Relaxed structures: V6C5

Films of V6C5 with (110) faces were cut to different thicknesses. Each has the bulk's composition, and bare surfaces. The in-plane lattice was held at the bulk's, and all atoms relaxed.

V6C5 (C2/m), relaxed in PBEsol:
{"group": "C2/m", "cell": {"a": 5.053, "b": 8.717, "c": 5.033, "beta": 109.62}, "sites": [["C", "2a", 0, 0, 0], ["C", "4g", 0, 0.3361, 0], ["C", "4h", 0, 0.1661, 0.5], ["V", "4i", 0.2321, 0, 0.768], ["V", "8j", 0.2357, 0.1796, 0.2442]]}

The (110) surface of V6C5 (C2/m), 4.2 Å film, relaxed in r2SCAN:
11
Lattice="5.0671 -0.0012 0 -0.8554 5.0021 0 0 0 16.4699" pbc="T T F"
V 1.666 1.748 6.636
C 0.967 0.022 6.778
V 4.328 3.265 7.357
C 3.344 1.444 7.481
V 1.723 4.615 8.099
C 0.853 2.704 8.235
V -0.016 0.793 8.371
C 3.43 3.963 8.989
V 2.446 2.142 9.113
C 1.596 0.384 9.692
V 0.041 3.66 9.834

The (110) surface of V6C5 (C2/m), 4.2 Å film, relaxed in PBEsol:
11
Lattice="5.0328 0 0 -0.8484 4.9658 0 0 0 16.4699" pbc="T T F"
V 1.658 1.762 6.647
C 0.947 0.04 6.793
V 4.282 3.251 7.36
C 3.334 1.425 7.463
V 1.71 4.577 8.069
C 0.848 2.685 8.235
V -0.013 0.793 8.401
C 3.396 3.945 9.007
V 2.447 2.119 9.11
C 1.598 0.364 9.677
V 0.039 3.608 9.823

The (110) surface of V6C5 (C2/m), 8.4 Å film, relaxed in r2SCAN:
22
Lattice="5.0671 -0.0012 0 -0.8554 5.0021 0 0 0 20.6473" pbc="T T F"
V 1.68 1.783 6.632
C 0.924 0.066 6.783
C 3.352 1.42 7.415
V 4.26 3.267 7.377
V 1.683 4.619 7.983
C 0.815 2.695 8.206
V -0.03 0.797 8.385
C 3.383 3.975 8.919
V 2.385 2.161 9.226
C 1.701 0.286 9.627
V 0.017 3.543 9.97
V 2.544 4.57 10.677
C 1.715 2.825 11.02
V 1.031 0.95 11.421
C 4.245 4.136 11.729
V 3.446 2.314 12.262
C 2.601 0.415 12.442
V 0.877 3.494 12.664
C 0.064 1.691 13.233
V 3.367 4.845 13.27
C 2.492 3.045 13.864
V 1.736 1.328 14.015

The (110) surface of V6C5 (C2/m), 8.4 Å film, relaxed in PBEsol:
22
Lattice="5.0328 0 0 -0.8484 4.9658 0 0 0 20.6473" pbc="T T F"
V 1.67 1.782 6.649
C 0.914 0.07 6.806
C 3.34 1.406 7.425
V 4.236 3.245 7.392
V 1.675 4.587 7.999
C 0.822 2.676 8.219
V -0.02 0.794 8.424
C 3.362 3.951 8.933
V 2.391 2.146 9.235
C 1.686 0.286 9.635
V 0.022 3.502 9.973
V 2.523 4.553 10.675
C 1.707 2.804 11.012
V 1.003 0.943 11.412
C 4.216 4.104 11.714
V 3.414 2.295 12.223
C 2.572 0.413 12.428
V 0.871 3.468 12.648
C 0.054 1.683 13.222
V 3.342 4.81 13.255
C 2.48 3.019 13.841
V 1.724 1.308 13.998

The (110) surface of V6C5 (C2/m), 12.5 Å film, relaxed in r2SCAN:
33
Lattice="5.0671 -0.0012 0 -0.8554 5.0021 0 0 0 24.8247" pbc="T T F"
V 1.684 1.78 6.617
C 0.919 0.067 6.776
C 3.351 1.412 7.406
V 4.257 3.261 7.358
V 1.684 4.612 7.966
C 0.813 2.688 8.186
V -0.029 0.797 8.377
C 3.386 3.972 8.9
V 2.385 2.154 9.218
C 1.696 0.286 9.617
V 0.02 3.551 9.948
V 2.549 4.566 10.656
C 1.703 2.821 11
V 0.999 0.932 11.444
C 4.243 4.127 11.707
V 3.402 2.339 12.187
C 2.562 0.407 12.412
V 0.868 3.476 12.638
C 0.026 1.688 13.117
V 3.27 4.883 13.38
C 2.566 2.994 13.824
V 1.72 1.249 14.168
V 4.25 2.264 14.877
C 3.429 0.527 15.208
V 1.884 3.661 15.606
C 0.884 1.843 15.924
V 0.086 0.017 16.447
C 3.456 3.127 16.639
V 2.585 1.203 16.858
C 0.918 4.403 17.418
V 0.012 2.554 17.467
C 4.206 0.746 18.049
V 2.586 4.035 18.207

The (110) surface of V6C5 (C2/m), 12.5 Å film, relaxed in PBEsol:
33
Lattice="5.0328 0 0 -0.8484 4.9658 0 0 0 24.8247" pbc="T T F"
V 1.672 1.776 6.648
C 0.908 0.069 6.811
C 3.339 1.398 7.43
V 4.233 3.239 7.387
V 1.676 4.58 7.996
C 0.82 2.669 8.215
V -0.019 0.793 8.427
C 3.366 3.947 8.929
V 2.391 2.14 9.239
C 1.686 0.286 9.637
V 0.025 3.513 9.966
V 2.528 4.545 10.67
C 1.696 2.8 11.008
V 0.984 0.929 11.445
C 4.216 4.098 11.713
V 3.376 2.319 12.18
C 2.545 0.404 12.412
V 0.866 3.456 12.645
C 0.026 1.676 13.112
V 3.258 4.846 13.38
C 2.546 2.974 13.817
V 1.714 1.229 14.155
V 4.217 2.261 14.859
C 3.405 0.522 15.188
V 1.851 3.635 15.586
C 0.876 1.828 15.895
V 0.076 0.015 16.398
C 3.422 3.105 16.61
V 2.566 1.194 16.829
V 0.009 2.535 17.438
C 0.903 4.376 17.395
C 4.182 0.739 18.013
V 2.57 3.998 18.177
